Relaxed structures: CuAlO2

In CuAlO2, one Cu atom in 7 was replaced by Ga, Ge or In. All runs used one cell of 28 atoms, in which the atoms and the lattice relaxed.

Ga substituting for Cu in CuAlO2 (R-3m), 1 in 7, relaxed in r2SCAN:
{"group": "R-3", "cell": {"a": 7.522, "c": 17.226}, "sites": [["Al", "3b", 0, 0, 0.5], ["Al", "18f", 0.048, 0.8105, 0.1703], ["Cu", "18f", 0.0561, 0.8036, 0.6655], ["Ga", "3a", 0, 0, 0], ["O", "6c", 0, 0, 0.1207], ["O", "18f", 0.0484, 0.8094, 0.5563], ["O", "18f", 0.0503, 0.8045, 0.7741]]}

Ga substituting for Cu in CuAlO2 (R-3m), 1 in 7, relaxed in PBEsol:
{"group": "R-3", "cell": {"a": 7.535, "c": 17.191}, "sites": [["Al", "3b", 0, 0, 0.5], ["Al", "18f", 0.048, 0.2375, 0.1706], ["Cu", "18f", 0.0556, 0.2521, 0.6654], ["Ga", "3a", 0, 0, 0], ["O", "6c", 0, 0, 0.1209], ["O", "18f", 0.0487, 0.2391, 0.5566], ["O", "18f", 0.0505, 0.2464, 0.7737]]}

Ga substituting for Cu in CuAlO2 (R-3m), 1 in 7, relaxed in r2SCAN+D3(BJ)-ATM:
{"group": "R-3", "cell": {"a": 7.499, "c": 17.199}, "sites": [["Al", "3b", 0, 0, 0.5], ["Al", "18f", 0.048, 0.2375, 0.1703], ["Cu", "18f", 0.056, 0.2522, 0.6655], ["Ga", "3a", 0, 0, 0], ["O", "6c", 0, 0, 0.1206], ["O", "18f", 0.0485, 0.239, 0.5564], ["O", "18f", 0.0503, 0.2457, 0.7741]]}

Ge substituting for Cu in CuAlO2 (R-3m), 1 in 7, relaxed in r2SCAN:
{"group": "R-3", "cell": {"a": 7.511, "c": 17.228}, "sites": [["Al", "3b", 0, 0, 0.5], ["Al", "18f", 0.0479, 0.8097, 0.1702], ["Cu", "18f", 0.0611, 0.8048, 0.6657], ["Ge", "3a", 0, 0, 0], ["O", "6c", 0, 0, 0.1192], ["O", "18f", 0.0491, 0.8101, 0.5564], ["O", "18f", 0.0498, 0.8057, 0.7746]]}

Ge substituting for Cu in CuAlO2 (R-3m), 1 in 7, relaxed in PBEsol:
{"group": "R-3", "cell": {"a": 7.522, "c": 17.193}, "sites": [["Al", "3b", 0, 0, 0.5], ["Al", "18f", 0.0479, 0.8097, 0.1705], ["Cu", "18f", 0.0608, 0.8043, 0.6656], ["Ge", "3a", 0, 0, 0], ["O", "6c", 0, 0, 0.1193], ["O", "18f", 0.0494, 0.8103, 0.5567], ["O", "18f", 0.0499, 0.8053, 0.7743]]}

Ge substituting for Cu in CuAlO2 (R-3m), 1 in 7, relaxed in r2SCAN+D3(BJ)-ATM:
{"group": "R-3", "cell": {"a": 7.488, "c": 17.201}, "sites": [["Al", "3b", 0, 0, 0.5], ["Al", "18f", 0.0479, 0.2382, 0.1702], ["Cu", "18f", 0.0608, 0.2556, 0.6657], ["Ge", "3a", 0, 0, 0], ["O", "6c", 0, 0, 0.119], ["O", "18f", 0.0491, 0.239, 0.5564], ["O", "18f", 0.0497, 0.244, 0.7746]]}

In substituting for Cu in CuAlO2 (R-3m), 1 in 7, relaxed in r2SCAN:
{"group": "R-3", "cell": {"a": 7.546, "c": 17.397}, "sites": [["Al", "3b", 0, 0, 0.5], ["Al", "18f", 0.0483, 0.2381, 0.1719], ["Cu", "18f", 0.0512, 0.2453, 0.6651], ["In", "3a", 0, 0, 0], ["O", "6c", 0, 0, 0.1262], ["O", "18f", 0.048, 0.2384, 0.5561], ["O", "18f", 0.0509, 0.2488, 0.7734]]}

In substituting for Cu in CuAlO2 (R-3m), 1 in 7, relaxed in PBEsol:
{"group": "R-3", "cell": {"a": 7.558, "c": 17.354}, "sites": [["Al", "3b", 0, 0, 0.5], ["Al", "18f", 0.0483, 0.2381, 0.1723], ["Cu", "18f", 0.0511, 0.2454, 0.6651], ["In", "3a", 0, 0, 0], ["O", "6c", 0, 0, 0.1264], ["O", "18f", 0.0485, 0.2385, 0.5564], ["O", "18f", 0.0511, 0.2494, 0.7731]]}

In substituting for Cu in CuAlO2 (R-3m), 1 in 7, relaxed in r2SCAN+D3(BJ)-ATM:
{"group": "R-3", "cell": {"a": 7.523, "c": 17.37}, "sites": [["Al", "3b", 0, 0, 0.5], ["Al", "18f", 0.0483, 0.8102, 0.1719], ["Cu", "18f", 0.051, 0.8061, 0.6652], ["In", "3a", 0, 0, 0], ["O", "6c", 0, 0, 0.126], ["O", "18f", 0.0482, 0.8097, 0.5561], ["O", "18f", 0.0509, 0.8022, 0.7734]]}
